Relaxed structures from a DFT study of Cl on C's site in C (Fd-3m)

They can include metastable forms and reference structures, such as a clean host or a free molecule. Learned potentials proposed many of the starting structures, and made any amorphous part.

A periodic cell (C127Cl, charge -2, net moment 1 μB), relaxed in HSE06:
128
Lattice="7.1195 -7.1195 0 7.1195 0 7.1195 0 -7.1195 7.1195" pbc="T T T"
Cl 7.093 -6.673 0.443
C 4.867 -3.964 1.345
C 3.124 -2.236 1.321
C 1.508 -0.591 1.477
C 6.548 -5.529 1.587
C 7.589 -8.456 2.225
C 3.992 -4.882 2.236
C 2.22 -3.115 2.221
C 5.756 -6.608 2.291
C 6.684 -7.539 3.11
C 8.46 -5.772 3.124
C 3.104 -4.002 3.116
C 1.324 -2.232 3.121
C 4.891 -2.219 3.109
C 3.123 -0.431 3.124
C 4.866 -5.772 3.154
C 6.685 -3.964 3.154
C 7.567 -10.234 4.004
C 9.339 -8.451 4.004
C 5.794 -8.445 4
C 4.001 -6.667 4.011
C 7.569 -6.664 4.007
C 2.22 -4.897 4.003
C 5.778 -4.881 4.023
C 3.998 -3.114 4.004
C 6.681 -9.343 4.894
C 4.899 -7.562 4.894
C 8.458 -7.56 4.897
C 3.122 -5.798 4.884
C 6.678 -5.779 4.899
C 10.248 -5.786 4.898
C 1.324 -3.997 4.887
C 4.891 -4.009 4.899
C 8.464 -4.006 4.895
C 6.685 -2.265 4.854
C 3.104 -2.226 4.892
C 4.866 -0.457 4.854
C 7.589 -12.011 5.782
C 5.794 -10.236 5.792
C 9.34 -10.233 5.786
C 4.008 -8.451 5.786
C 7.568 -8.451 5.786
C 11.112 -8.466 5.772
C 2.235 -6.66 5.778
C 5.786 -6.672 5.786
C 9.351 -6.675 5.785
C 4.002 -4.896 5.786
C 7.569 -4.896 5.785
C 5.778 -3.134 5.771
C 6.548 -0.699 6.42
C 1.506 -5.638 6.532
C 6.684 -11.126 6.698
C 4.899 -9.343 6.676
C 8.458 -9.34 6.677
C 3.113 -7.561 6.677
C 6.678 -7.563 6.675
C 10.242 -7.565 6.673
C 4.896 -5.785 6.675
C 8.462 -5.785 6.674
C 12.042 -5.803 6.693
C 3.124 -3.993 6.687
C 6.678 -4.01 6.669
C 10.248 -4.009 6.676
C 4.866 -2.265 6.662
C 8.461 -2.236 6.662
C 12.876 -8.521 7.498
C 9.355 -12.006 7.55
C 5.756 -11.946 7.628
C 4.002 -10.228 7.571
C 7.569 -10.229 7.573
C 11.121 -10.24 7.556
C 2.236 -8.461 7.577
C 5.786 -8.451 7.566
C 9.351 -8.452 7.563
C 4.001 -6.674 7.564
C 7.569 -6.674 7.564
C 11.135 -6.674 7.563
C 5.786 -4.897 7.561
C 9.351 -4.896 7.564
C 7.569 -3.119 7.554
C 12.042 -7.545 8.434
C 8.458 -4.008 8.45
C 6.684 -2.222 8.429
C 8.46 -11.111 8.465
C 6.678 -9.338 8.458
C 10.248 -9.339 8.451
C 4.896 -7.563 8.452
C 8.462 -7.563 8.453
C 3.113 -5.787 8.45
C 6.678 -5.785 8.453
C 10.242 -5.783 8.454
C 4.899 -4.005 8.451
C 9.355 -13.808 9.349
C 11.127 -12.016 9.341
C 9.355 -10.225 9.342
C 12.914 -10.231 9.335
C 4.002 -8.452 9.341
C 7.569 -8.453 9.342
C 11.141 -8.445 9.335
C 5.786 -6.676 9.341
C 9.351 -6.673 9.342
C 7.567 -4.896 9.341
C 7.566 -11.94 9.416
C 5.778 -10.214 9.356
C 10.245 -11.122 10.234
C 8.464 -9.342 10.232
C 12.029 -9.338 10.228
C 6.678 -7.569 10.228
C 10.248 -7.562 10.229
C 4.899 -5.786 10.233
C 8.458 -5.788 10.231
C 6.681 -4.005 10.233
C 11.121 -13.8 11.117
C 9.355 -12.015 11.13
C 12.914 -12.022 11.127
C 7.564 -10.234 11.123
C 11.137 -10.233 11.123
C 5.778 -8.467 11.104
C 9.355 -8.453 11.116
C 7.569 -6.684 11.12
C 12.028 -11.129 12.019
C 10.245 -9.345 12.012
C 8.46 -7.576 12.003
C 6.684 -5.809 12.016
C 12.875 -13.86 12.836
C 7.566 -8.527 12.831
C 11.141 -12.022 12.912
C 9.355 -10.242 12.904

A periodic cell (C127Cl, charge -3), relaxed in HSE06:
128
Lattice="7.1195 -7.1195 0 7.1195 0 7.1195 0 -7.1195 7.1195" pbc="T T T"
Cl 7.049 -6.674 0.444
C 4.865 -3.963 1.343
C 3.127 -2.236 1.316
C 1.541 -0.613 1.497
C 6.524 -5.527 1.589
C 7.6 -8.451 2.221
C 3.991 -4.882 2.237
C 2.221 -3.114 2.22
C 5.749 -6.606 2.295
C 6.683 -7.538 3.108
C 8.461 -5.774 3.117
C 3.102 -4.003 3.116
C 1.32 -2.229 3.119
C 4.892 -2.219 3.108
C 3.124 -0.426 3.124
C 4.865 -5.774 3.155
C 6.686 -3.968 3.15
C 7.569 -10.234 4.004
C 5.795 -8.445 3.998
C 9.34 -8.45 4.002
C 4.004 -6.668 4.008
C 7.569 -6.664 4.004
C 2.22 -4.898 4.005
C 5.778 -4.881 4.022
C 3.997 -3.114 4.004
C 6.682 -9.344 4.893
C 4.9 -7.562 4.892
C 8.458 -7.56 4.895
C 3.125 -5.803 4.884
C 6.678 -5.78 4.898
C 10.247 -5.785 4.896
C 1.32 -3.999 4.889
C 4.892 -4.01 4.899
C 8.465 -4.006 4.895
C 6.686 -2.261 4.857
C 3.102 -2.226 4.892
C 4.865 -0.454 4.852
C 7.6 -12.016 5.787
C 5.796 -10.238 5.793
C 9.34 -10.234 5.788
C 4.009 -8.45 5.788
C 7.569 -8.453 5.785
C 11.111 -8.466 5.771
C 2.239 -6.652 5.782
C 5.787 -6.672 5.786
C 9.351 -6.675 5.784
C 4.003 -4.897 5.787
C 7.569 -4.895 5.784
C 5.778 -3.133 5.771
C 6.524 -0.702 6.418
C 1.54 -5.616 6.51
C 6.683 -11.129 6.699
C 4.9 -9.346 6.675
C 8.459 -9.342 6.678
C 3.114 -7.564 6.674
C 6.679 -7.564 6.674
C 10.242 -7.565 6.673
C 4.897 -5.785 6.675
C 8.463 -5.784 6.673
C 12.044 -5.803 6.693
C 3.126 -3.992 6.692
C 6.678 -4.009 6.669
C 10.247 -4.007 6.675
C 4.865 -2.266 6.664
C 8.461 -2.228 6.664
C 9.359 -12.01 7.542
C 12.868 -8.525 7.497
C 5.749 -11.943 7.63
C 4.004 -10.231 7.571
C 7.569 -10.232 7.574
C 11.124 -10.237 7.556
C 2.24 -8.458 7.584
C 5.787 -8.452 7.565
C 9.351 -8.454 7.563
C 4.001 -6.674 7.564
C 7.569 -6.674 7.563
C 11.134 -6.674 7.564
C 5.787 -4.896 7.562
C 9.351 -4.895 7.564
C 7.569 -3.116 7.554
C 12.043 -7.544 8.434
C 8.459 -4.007 8.45
C 6.683 -2.218 8.428
C 8.462 -11.119 8.463
C 6.678 -9.339 8.458
C 10.247 -9.341 8.452
C 4.897 -7.562 8.452
C 8.463 -7.564 8.454
C 3.114 -5.784 8.452
C 6.678 -5.785 8.454
C 10.242 -5.783 8.455
C 4.9 -4.003 8.452
C 9.358 -13.815 9.345
C 11.128 -12.017 9.339
C 9.353 -10.229 9.341
C 12.915 -10.229 9.333
C 4.003 -8.451 9.34
C 7.57 -8.453 9.343
C 11.136 -8.446 9.335
C 5.787 -6.676 9.342
C 9.351 -6.673 9.343
C 7.568 -4.896 9.342
C 7.564 -11.95 9.406
C 5.778 -10.215 9.356
C 10.246 -11.123 10.234
C 8.465 -9.342 10.233
C 12.028 -9.338 10.227
C 6.678 -7.569 10.229
C 10.247 -7.563 10.231
C 4.9 -5.785 10.235
C 8.458 -5.788 10.232
C 6.682 -4.003 10.234
C 11.123 -13.8 11.119
C 9.353 -12.016 11.127
C 12.915 -12.023 11.129
C 7.563 -10.234 11.123
C 11.137 -10.234 11.123
C 5.778 -8.467 11.104
C 9.353 -8.451 11.12
C 7.569 -6.684 11.123
C 12.027 -11.129 12.019
C 10.246 -9.345 12.013
C 8.461 -7.574 12.01
C 6.683 -5.81 12.02
C 12.868 -13.862 12.833
C 7.564 -8.518 12.84
C 11.136 -12.021 12.911
C 9.353 -10.238 12.906

A periodic cell (C127Cl, charge -1), relaxed in HSE06:
128
Lattice="7.1195 -7.1195 0 7.1195 0 7.1195 0 -7.1195 7.1195" pbc="T T T"
C 4.883 -3.992 1.323
C 3.12 -2.229 1.318
C 1.375 -0.49 1.324
C 6.532 -5.623 1.523
C 7.542 -8.446 2.196
C 5.769 -6.65 2.239
C 4.001 -4.896 2.22
C 2.223 -3.114 2.211
C 6.671 -7.555 3.103
C 4.88 -5.798 3.123
C 8.447 -5.777 3.103
C 3.117 -4.002 3.102
C 6.689 -3.984 3.128
C 1.33 -2.217 3.093
C 4.892 -2.226 3.102
C 3.106 -0.439 3.092
C 7.571 -10.225 3.994
C 5.791 -8.456 4.002
C 9.337 -8.448 3.986
C 4.011 -6.67 4.002
C 7.564 -6.674 3.993
C 2.238 -4.888 3.995
C 5.787 -4.896 4
C 4.005 -3.115 3.995
C 6.682 -9.346 4.894
C 4.903 -7.565 4.89
C 8.454 -7.563 4.885
C 3.16 -5.776 4.866
C 6.678 -5.786 4.888
C 10.237 -5.791 4.894
C 1.355 -3.979 4.875
C 4.903 -4.012 4.886
C 8.456 -4.012 4.891
C 6.668 -2.272 4.864
C 3.11 -2.221 4.879
C 4.868 -0.466 4.872
C 7.63 -11.976 5.788
C 5.8 -10.244 5.794
C 9.359 -10.216 5.778
C 4.017 -8.456 5.783
C 7.569 -8.454 5.782
C 11.105 -8.471 5.777
C 5.792 -6.676 5.781
C 9.344 -6.68 5.782
C 2.307 -6.617 5.757
C 4.028 -4.882 5.777
C 7.566 -4.903 5.78
C 5.772 -3.14 5.776
C 1.614 -5.567 6.595
C 6.46 -0.734 6.587
C 6.702 -11.134 6.693
C 4.905 -9.348 6.675
C 8.462 -9.34 6.674
C 3.139 -7.552 6.666
C 6.681 -7.565 6.673
C 10.232 -7.571 6.673
C 4.909 -5.783 6.67
C 8.457 -5.79 6.672
C 12.028 -5.813 6.692
C 3.164 -3.96 6.68
C 6.674 -4.018 6.67
C 10.24 -4.015 6.675
C 4.85 -2.275 6.679
C 8.444 -2.249 6.665
Cl 0.504 -6.749 7.171
C 2.238 -8.47 7.543
C 5.783 -12.009 7.6
C 9.437 -11.926 7.572
C 4 -10.231 7.562
C 7.577 -10.231 7.572
C 11.126 -10.236 7.566
C 12.816 -8.551 7.568
C 5.792 -8.456 7.564
C 9.345 -8.455 7.568
C 4.02 -6.669 7.563
C 7.568 -6.679 7.566
C 11.122 -6.688 7.57
C 5.79 -4.901 7.567
C 9.345 -4.903 7.564
C 7.559 -3.132 7.562
C 8.472 -11.107 8.464
C 6.682 -9.342 8.457
C 10.237 -9.344 8.463
C 4.904 -7.563 8.452
C 8.458 -7.567 8.459
C 12.003 -7.579 8.46
C 3.143 -5.765 8.452
C 6.681 -5.79 8.459
C 10.234 -5.791 8.456
C 4.902 -4.011 8.461
C 8.454 -4.014 8.452
C 6.656 -2.254 8.45
C 9.331 -13.773 9.314
C 5.785 -10.23 9.341
C 4.002 -8.453 9.33
C 7.542 -11.993 9.362
C 11.14 -12.017 9.359
C 12.906 -10.252 9.358
C 9.347 -10.226 9.358
C 7.567 -8.456 9.35
C 11.119 -8.456 9.356
C 5.792 -6.68 9.351
C 9.345 -6.678 9.35
C 7.569 -4.903 9.351
C 10.242 -11.125 10.243
C 12.017 -9.35 10.242
C 8.457 -9.341 10.246
C 6.68 -7.57 10.242
C 10.234 -7.566 10.246
C 4.908 -5.791 10.247
C 8.461 -5.789 10.242
C 6.682 -4.018 10.247
C 11.112 -13.802 11.111
C 9.345 -12.02 11.122
C 7.558 -10.24 11.123
C 11.132 -10.242 11.136
C 5.777 -8.47 11.113
C 9.342 -8.453 11.139
C 7.573 -6.685 11.139
C 12.921 -12.033 11.153
C 12.028 -11.137 12.03
C 10.239 -9.348 12.02
C 8.449 -7.559 12.037
C 6.709 -5.82 12.056
C 12.864 -13.863 12.903
C 11.136 -12.031 12.913
C 9.346 -10.249 12.902
C 7.512 -8.54 12.874

A periodic cell (C127Cl, charge +3), relaxed in DD-RSH-CAM:
128
Lattice="7.1195 -7.1195 0 7.1195 0 7.1195 0 -7.1195 7.1195" pbc="T T T"
C 4.878 -3.987 1.345
C 3.137 -2.245 1.346
C 6.53 -5.647 1.474
C 1.477 -0.592 1.485
C 3.995 -4.892 2.225
C 2.228 -3.125 2.226
C 7.552 -8.485 2.256
C 5.754 -6.683 2.252
C 6.675 -7.563 3.131
C 4.877 -5.772 3.132
C 8.451 -5.787 3.129
C 3.118 -4.004 3.114
C 6.666 -3.986 3.132
C 1.35 -2.245 3.135
C 4.897 -2.225 3.114
C 3.137 -0.456 3.135
C 7.554 -10.234 4.004
C 5.778 -8.458 4.009
C 9.347 -8.456 4.015
C 4.004 -6.68 4.003
C 7.562 -6.675 4.016
C 2.228 -4.892 3.992
C 5.783 -4.893 4.013
C 4.006 -3.114 4.004
C 6.674 -9.341 4.897
C 4.896 -7.563 4.897
C 8.456 -7.565 4.9
C 3.137 -5.772 4.872
C 6.674 -5.784 4.9
C 10.231 -5.785 4.896
C 1.35 -3.983 4.873
C 4.898 -4.004 4.894
C 8.453 -4.006 4.896
C 3.118 -2.224 4.894
C 6.666 -2.243 4.875
C 4.877 -0.456 4.875
C 7.553 -11.983 5.752
C 5.778 -10.23 5.78
C 9.347 -10.223 5.781
C 4.006 -8.457 5.782
C 7.562 -8.452 5.786
C 11.115 -8.455 5.782
C 2.254 -6.678 5.752
C 5.785 -6.675 5.786
C 9.341 -6.673 5.786
C 4.015 -4.891 5.781
C 7.564 -4.896 5.786
C 5.783 -3.123 5.782
C 1.48 -5.634 6.522
C 6.529 -0.584 6.533
C 6.676 -11.108 6.675
C 4.897 -9.341 6.674
C 8.456 -9.338 6.673
C 3.129 -7.56 6.677
C 6.676 -7.563 6.675
C 10.229 -7.565 6.673
C 4.901 -5.783 6.673
C 8.454 -5.785 6.675
C 11.998 -5.785 6.675
C 3.137 -3.983 6.662
C 6.675 -4.01 6.674
C 10.232 -4.006 6.675
C 4.878 -2.242 6.662
C 8.451 -2.238 6.678
Cl 7.584 -13.794 7.565
C 5.755 -11.987 7.555
C 9.374 -11.982 7.566
C 4.004 -10.235 7.558
C 7.563 -10.223 7.562
C 11.124 -10.232 7.569
C 2.254 -8.485 7.561
C 5.785 -8.452 7.563
C 9.341 -8.452 7.564
C 12.874 -8.481 7.571
C 4.014 -6.674 7.563
C 7.563 -6.674 7.564
C 11.112 -6.674 7.564
C 5.785 -4.896 7.564
C 9.341 -4.896 7.563
C 7.563 -3.125 7.565
C 8.451 -11.11 8.45
C 3.129 -5.787 8.45
C 6.675 -9.338 8.453
C 10.231 -9.342 8.453
C 4.901 -7.564 8.454
C 8.454 -7.563 8.452
C 11.998 -7.563 8.452
C 6.676 -5.785 8.452
C 10.229 -5.783 8.454
C 4.896 -4.007 8.452
C 8.456 -4.01 8.455
C 6.676 -2.24 8.452
C 11.125 -12.011 9.346
C 5.783 -10.225 9.345
C 9.344 -10.231 9.346
C 12.897 -10.238 9.347
C 4.015 -8.456 9.346
C 7.563 -8.452 9.341
C 11.117 -8.457 9.346
C 5.785 -6.673 9.341
C 9.341 -6.674 9.341
C 7.562 -4.896 9.342
C 9.373 -13.789 9.376
C 7.565 -11.986 9.372
C 10.233 -11.124 10.233
C 8.453 -9.342 10.231
C 12.012 -9.345 10.234
C 6.675 -7.564 10.227
C 10.231 -7.563 10.231
C 4.896 -5.785 10.23
C 8.456 -5.783 10.227
C 6.674 -4.007 10.231
C 11.124 -13.787 11.124
C 9.344 -12.011 11.127
C 12.898 -12.01 11.118
C 7.566 -10.234 11.123
C 11.12 -10.234 11.123
C 5.784 -8.456 11.114
C 9.344 -8.457 11.12
C 7.563 -6.673 11.112
C 12.012 -11.123 12.012
C 10.233 -9.344 12.013
C 8.451 -7.56 11.998
C 6.676 -5.785 11.996
C 12.874 -13.785 12.875
C 11.117 -12.01 12.899
C 9.344 -10.237 12.901
C 7.565 -8.482 12.875

A periodic cell (C127Cl, charge +2, net moment 1 μB), relaxed in DD-RSH-CAM:
128
Lattice="7.1195 -7.1195 0 7.1195 0 7.1195 0 -7.1195 7.1195" pbc="T T T"
C 4.87 -3.977 1.344
C 3.133 -2.243 1.343
C 6.536 -5.588 1.486
C 1.496 -0.583 1.471
C 3.99 -4.887 2.231
C 2.224 -3.123 2.231
C 7.573 -8.486 2.26
C 5.753 -6.65 2.258
C 6.682 -7.551 3.125
C 4.871 -5.77 3.14
C 8.451 -5.779 3.13
C 3.112 -4.003 3.12
C 6.668 -3.975 3.142
C 1.343 -2.244 3.139
C 4.893 -2.22 3.116
C 3.132 -0.449 3.137
C 7.557 -10.235 4.011
C 9.343 -8.455 4.018
C 5.781 -8.448 4.005
C 3.997 -6.672 4.011
C 7.563 -6.668 4.016
C 2.22 -4.891 4.003
C 5.777 -4.886 4.019
C 4 -3.112 4.008
C 6.674 -9.337 4.897
C 4.895 -7.558 4.897
C 8.454 -7.56 4.902
C 3.121 -5.777 4.887
C 6.672 -5.779 4.902
C 10.232 -5.781 4.898
C 1.336 -3.99 4.886
C 4.89 -4.003 4.899
C 8.452 -4.003 4.897
C 3.112 -2.223 4.899
C 6.668 -2.245 4.873
C 4.873 -0.449 4.876
C 7.55 -11.993 5.771
C 5.778 -10.224 5.783
C 9.339 -10.226 5.787
C 4.004 -8.451 5.783
C 11.11 -8.455 5.784
C 7.56 -8.448 5.788
C 2.233 -6.677 5.771
C 5.782 -6.67 5.788
C 9.34 -6.669 5.788
C 4.003 -4.892 5.788
C 7.562 -4.893 5.788
C 5.777 -3.123 5.783
C 6.547 -0.588 6.497
C 1.428 -5.676 6.573
C 6.672 -11.103 6.679
C 4.894 -9.336 6.676
C 8.453 -9.335 6.676
C 3.125 -7.56 6.679
C 6.674 -7.559 6.676
C 10.229 -7.56 6.675
C 4.896 -5.781 6.676
C 8.452 -5.782 6.677
C 12.004 -5.781 6.678
C 3.121 -3.991 6.673
C 6.672 -4.007 6.675
C 10.232 -4.003 6.677
C 4.872 -2.244 6.667
C 8.453 -2.237 6.674
C 12.871 -8.485 7.548
C 5.75 -11.965 7.568
C 9.352 -11.994 7.573
C 4 -10.23 7.564
C 7.56 -10.218 7.566
C 11.116 -10.235 7.568
C 2.262 -8.486 7.564
C 5.782 -8.447 7.565
C 9.34 -8.447 7.566
C 4.009 -6.671 7.566
C 7.561 -6.67 7.566
C 11.115 -6.668 7.564
C 5.782 -4.892 7.566
C 9.34 -4.893 7.565
C 7.563 -3.121 7.563
Cl 7.469 -13.891 7.659
C 12.01 -7.549 8.445
C 6.681 -2.231 8.448
C 8.449 -11.103 8.457
C 6.672 -9.333 8.457
C 10.233 -9.336 8.454
C 4.897 -7.561 8.456
C 8.453 -7.558 8.454
C 3.124 -5.783 8.455
C 6.674 -5.781 8.454
C 10.229 -5.779 8.456
C 4.894 -4.002 8.454
C 8.454 -4.007 8.456
C 11.123 -12.007 9.347
C 9.344 -10.223 9.347
C 12.9 -10.231 9.345
C 4.01 -8.453 9.349
C 7.562 -8.447 9.343
C 11.124 -8.448 9.344
C 5.782 -6.669 9.343
C 9.34 -6.67 9.344
C 7.56 -4.892 9.344
C 9.378 -13.788 9.377
C 7.56 -11.96 9.383
C 5.778 -10.218 9.35
C 10.234 -11.117 10.235
C 8.452 -9.337 10.233
C 12.016 -9.337 10.232
C 6.672 -7.561 10.229
C 10.233 -7.558 10.232
C 4.894 -5.781 10.233
C 8.453 -5.78 10.231
C 6.674 -4.002 10.233
C 11.12 -13.787 11.126
C 9.344 -12.006 11.129
C 12.897 -12.007 11.12
C 7.562 -10.229 11.126
C 11.122 -10.227 11.123
C 5.779 -8.454 11.115
C 9.344 -8.451 11.119
C 7.56 -6.67 11.115
C 12.013 -11.117 12.013
C 10.234 -9.339 12.013
C 8.45 -7.561 11.999
C 6.672 -5.783 12
C 12.873 -13.789 12.865
C 11.12 -12.007 12.902
C 9.345 -10.235 12.901
C 7.562 -8.489 12.857

A periodic cell (C127Cl, charge +1), relaxed in DD-RSH-CAM:
128
Lattice="7.1195 -7.1195 0 7.1195 0 7.1195 0 -7.1195 7.1195" pbc="T T T"
Cl 7.365 -6.853 0.629
C 4.869 -3.975 1.34
C 3.134 -2.243 1.34
C 6.542 -5.564 1.486
C 1.518 -0.579 1.469
C 3.99 -4.885 2.232
C 2.226 -3.123 2.231
C 7.593 -8.489 2.264
C 5.749 -6.631 2.263
C 6.687 -7.546 3.119
C 4.867 -5.768 3.145
C 8.454 -5.776 3.127
C 3.11 -4.003 3.12
C 6.671 -3.973 3.143
C 1.344 -2.247 3.142
C 4.892 -2.219 3.116
C 3.133 -0.444 3.138
C 7.561 -10.238 4.014
C 9.345 -8.455 4.018
C 5.786 -8.444 4.002
C 3.993 -6.668 4.014
C 7.565 -6.665 4.013
C 2.217 -4.893 4.007
C 5.776 -4.884 4.019
C 3.999 -3.112 4.008
C 6.676 -9.336 4.895
C 4.896 -7.557 4.895
C 8.455 -7.559 4.9
C 3.114 -5.782 4.894
C 6.673 -5.777 4.901
C 10.234 -5.779 4.896
C 1.33 -3.997 4.893
C 4.889 -4.004 4.9
C 8.454 -4.001 4.896
C 3.11 -2.224 4.899
C 6.671 -2.246 4.869
C 4.871 -0.445 4.873
C 7.555 -12.005 5.783
C 5.782 -10.223 5.783
C 9.337 -10.23 5.789
C 11.11 -8.456 5.782
C 4.006 -8.449 5.782
C 7.562 -8.447 5.787
C 2.221 -6.674 5.783
C 5.783 -6.669 5.787
C 9.342 -6.669 5.786
C 3.999 -4.893 5.789
C 7.563 -4.891 5.786
C 5.776 -3.123 5.78
C 6.55 -0.59 6.467
C 1.4 -5.707 6.604
C 6.672 -11.105 6.679
C 4.895 -9.336 6.675
C 8.453 -9.335 6.676
C 3.123 -7.559 6.678
C 6.674 -7.558 6.676
C 10.231 -7.559 6.674
C 4.895 -5.78 6.676
C 8.454 -5.78 6.676
C 12.009 -5.78 6.677
C 3.114 -3.998 6.678
C 6.673 -4.005 6.673
C 10.235 -4.001 6.675
C 4.867 -2.25 6.665
C 8.455 -2.233 6.671
C 12.868 -8.489 7.529
C 5.752 -11.957 7.573
C 9.341 -12.005 7.569
C 4.001 -10.228 7.566
C 7.561 -10.22 7.566
C 11.113 -10.238 7.564
C 2.267 -8.481 7.567
C 5.783 -8.447 7.565
C 9.342 -8.447 7.565
C 4.007 -6.67 7.566
C 7.562 -6.669 7.565
C 11.117 -6.666 7.562
C 5.783 -4.891 7.565
C 9.342 -4.891 7.564
C 7.565 -3.119 7.56
C 12.016 -7.545 8.441
C 6.686 -2.225 8.442
C 8.451 -11.104 8.457
C 6.672 -9.333 8.456
C 10.236 -9.335 8.453
C 4.897 -7.56 8.456
C 8.454 -7.558 8.454
C 3.123 -5.782 8.454
C 6.674 -5.78 8.454
C 10.231 -5.778 8.455
C 4.896 -4 8.453
C 8.455 -4.005 8.455
C 11.125 -12.006 9.344
C 9.346 -10.222 9.345
C 12.905 -10.226 9.34
C 4.01 -8.453 9.349
C 7.562 -8.447 9.343
C 11.128 -8.443 9.339
C 5.783 -6.669 9.343
C 9.341 -6.669 9.343
C 7.562 -4.891 9.343
C 9.384 -13.791 9.374
C 7.559 -11.95 9.383
C 5.777 -10.216 9.35
C 10.236 -11.116 10.233
C 8.454 -9.336 10.232
C 12.019 -9.333 10.229
C 6.673 -7.56 10.229
C 10.236 -7.556 10.231
C 4.895 -5.779 10.232
C 8.453 -5.78 10.232
C 6.675 -3.999 10.232
C 11.121 -13.789 11.124
C 9.345 -12.005 11.127
C 12.901 -12.006 11.12
C 7.561 -10.229 11.125
C 11.125 -10.225 11.121
C 5.778 -8.454 11.113
C 9.346 -8.449 11.118
C 7.561 -6.67 11.116
C 12.016 -11.116 12.012
C 10.237 -9.338 12.012
C 8.452 -7.561 12
C 6.673 -5.783 12.002
C 7.561 -8.488 12.847
C 12.874 -13.795 12.856
C 11.123 -12.007 12.902
C 9.346 -10.233 12.9

A periodic cell (C127Cl, net moment 1 μB), relaxed in DD-RSH-CAM:
128
Lattice="7.1195 -7.1195 0 7.1195 0 7.1195 0 -7.1195 7.1195" pbc="T T T"
C 3.097 -2.214 1.332
C 4.877 -3.972 1.352
C 1.336 -0.496 1.392
C 6.606 -5.558 1.607
C 7.544 -8.468 2.244
C 3.995 -4.882 2.237
C 2.212 -3.11 2.224
C 5.762 -6.616 2.301
C 6.67 -7.546 3.138
C 8.453 -5.758 3.146
C 3.106 -3.996 3.115
C 1.323 -2.226 3.122
C 4.882 -2.214 3.11
C 3.097 -0.436 3.11
C 4.87 -5.769 3.155
C 6.679 -3.952 3.164
C 7.557 -10.226 4.003
C 5.781 -8.448 4.016
C 9.331 -8.448 4.006
C 3.998 -6.665 4.013
C 7.563 -6.663 4.023
C 2.218 -4.888 3.998
C 5.776 -4.877 4.028
C 3.995 -3.109 4.005
C 6.679 -2.269 4.848
C 6.674 -9.339 4.903
C 4.891 -7.558 4.903
C 8.454 -7.557 4.904
C 3.121 -5.784 4.881
C 6.671 -5.776 4.908
C 10.248 -5.785 4.907
C 1.327 -3.981 4.877
C 4.886 -4.005 4.9
C 8.461 -4.005 4.901
C 3.106 -2.219 4.892
C 4.877 -0.457 4.867
C 7.577 -11.993 5.77
C 5.788 -10.233 5.797
C 9.338 -10.222 5.784
C 3.999 -8.45 5.789
C 11.114 -8.46 5.778
C 7.562 -8.447 5.792
C 2.231 -6.662 5.764
C 5.78 -6.67 5.792
C 9.35 -6.672 5.792
C 3.998 -4.891 5.787
C 7.566 -4.895 5.791
C 5.776 -3.132 5.773
C 1.491 -5.629 6.526
C 6.604 -0.713 6.454
C 6.688 -11.117 6.698
C 4.893 -9.338 6.68
C 8.457 -9.334 6.68
C 3.103 -7.552 6.673
C 6.673 -7.559 6.68
C 10.244 -7.562 6.678
C 4.888 -5.782 6.677
C 8.46 -5.783 6.679
C 12.057 -5.809 6.705
C 3.121 -3.985 6.68
C 6.671 -4.012 6.672
C 10.248 -4.012 6.681
C 4.869 -2.26 6.665
C 8.453 -2.25 6.654
C 12.88 -8.525 7.512
C 2.198 -8.448 7.547
Cl 7.225 -13.834 7.607
C 5.784 -11.966 7.626
C 9.352 -11.987 7.558
C 3.993 -10.219 7.571
C 7.567 -10.219 7.576
C 11.117 -10.237 7.561
C 5.78 -8.447 7.569
C 9.35 -8.447 7.567
C 3.993 -6.669 7.565
C 7.565 -6.671 7.567
C 11.14 -6.675 7.57
C 5.78 -4.896 7.566
C 9.35 -4.896 7.568
C 7.563 -3.127 7.559
C 12.045 -7.546 8.442
C 3.103 -5.777 8.448
C 6.67 -2.243 8.441
C 8.458 -11.097 8.471
C 6.673 -9.332 8.461
C 10.247 -9.334 8.454
C 4.886 -7.557 8.453
C 8.46 -7.559 8.455
C 6.673 -5.784 8.455
C 10.244 -5.782 8.458
C 4.891 -4.007 8.454
C 8.454 -4.008 8.453
C 9.318 -13.77 9.343
C 11.118 -12.013 9.346
C 9.356 -10.218 9.348
C 12.901 -10.24 9.344
C 3.987 -8.443 9.339
C 7.566 -8.448 9.344
C 11.144 -8.444 9.34
C 5.78 -6.673 9.343
C 9.35 -6.671 9.343
C 7.562 -4.896 9.343
C 7.572 -11.918 9.442
C 5.777 -10.21 9.359
C 10.241 -11.118 10.241
C 8.461 -9.337 10.233
C 12.023 -9.34 10.236
C 6.673 -7.565 10.228
C 10.247 -7.559 10.23
C 4.893 -5.784 10.234
C 8.457 -5.784 10.23
C 6.674 -4.007 10.235
C 11.112 -13.794 11.115
C 9.357 -12.009 11.142
C 12.907 -12.021 11.129
C 7.564 -10.23 11.126
C 11.133 -10.233 11.129
C 5.777 -8.464 11.105
C 9.356 -8.452 11.115
C 7.567 -6.68 11.116
C 12.027 -11.128 12.024
C 10.241 -9.345 12.014
C 8.458 -7.575 11.993
C 6.688 -5.802 12.013
C 7.571 -8.547 12.814
C 12.904 -13.85 12.862
C 11.152 -12.024 12.92
C 9.357 -10.247 12.905
